Relaxed structures: MgCu2

In MgCu2, a fraction x of the Mg atoms was replaced by Cd. Every composition used one cell of 12 atoms with 4 of these sites, and the atoms and the lattice relaxed.

MgCu2 (I41/amd), relaxed in r2SCAN (VASP):
{"group": "I4_1/amd", "origin": 2, "cell": {"a": 4.929, "c": 6.937}, "sites": [["Cu", "8d", 0, 0, 0.5], ["Mg", "4a", 0, 0.25, 0.875]]}

MgCu2 (I41/amd), relaxed in PBEsol (VASP):
{"group": "I4_1/amd", "origin": 2, "cell": {"a": 4.916, "c": 6.922}, "sites": [["Cu", "8d", 0, 0, 0.5], ["Mg", "4a", 0, 0.25, 0.875]]}

Mg3CdCu8 (P-4m2), relaxed in PBEsol (VASP):
{"group": "P-4m2", "cell": {"a": 4.918, "c": 6.926}, "sites": [["Cd", "1d", 0, 0, 0.5], ["Cu", "4j", 0, 0.2512, 0.1232], ["Cu", "4k", 0.2513, 0.5, 0.3734], ["Mg", "1b", 0.5, 0.5, 0], ["Mg", "2g", 0, 0.5, 0.7459]]}

MgCdCu4 (I-4m2), relaxed in r2SCAN (VASP):
{"group": "I-4m2", "cell": {"a": 4.944, "c": 6.95}, "sites": [["Cd", "2d", 0, 0.5, 0.75], ["Cu", "8i", 0, 0.2503, 0.1253], ["Mg", "2b", 0, 0, 0.5]]}

MgCdCu4 (I-4m2), relaxed in PBEsol (VASP):
{"group": "I-4m2", "cell": {"a": 4.922, "c": 6.925}, "sites": [["Cd", "2d", 0, 0.5, 0.75], ["Cu", "8i", 0, 0.2502, 0.1253], ["Mg", "2b", 0, 0, 0.5]]}

MgCd3Cu8 (P-4m2), relaxed in PBEsol (VASP):
{"group": "P-4m2", "cell": {"a": 4.932, "c": 6.942}, "sites": [["Cd", "1c", 0.5, 0.5, 0.5], ["Cd", "2g", 0, 0.5, 0.7518], ["Cu", "4j", 0, 0.2491, 0.3738], ["Cu", "4k", 0.249, 0.5, 0.1242], ["Mg", "1a", 0, 0, 0]]}

CdCu2 (I41/amd), relaxed in r2SCAN (VASP) (doubtful):
{"group": "I4_1/amd", "origin": 2, "cell": {"a": 4.974, "c": 6.992}, "sites": [["Cd", "4a", 0, 0.25, 0.875], ["Cu", "8d", 0, 0, 0.5]]}

CdCu2 (I41/amd), relaxed in PBEsol (VASP):
{"group": "I4_1/amd", "origin": 2, "cell": {"a": 4.944, "c": 6.953}, "sites": [["Cd", "4a", 0, 0.25, 0.875], ["Cu", "8d", 0, 0, 0.5]]}
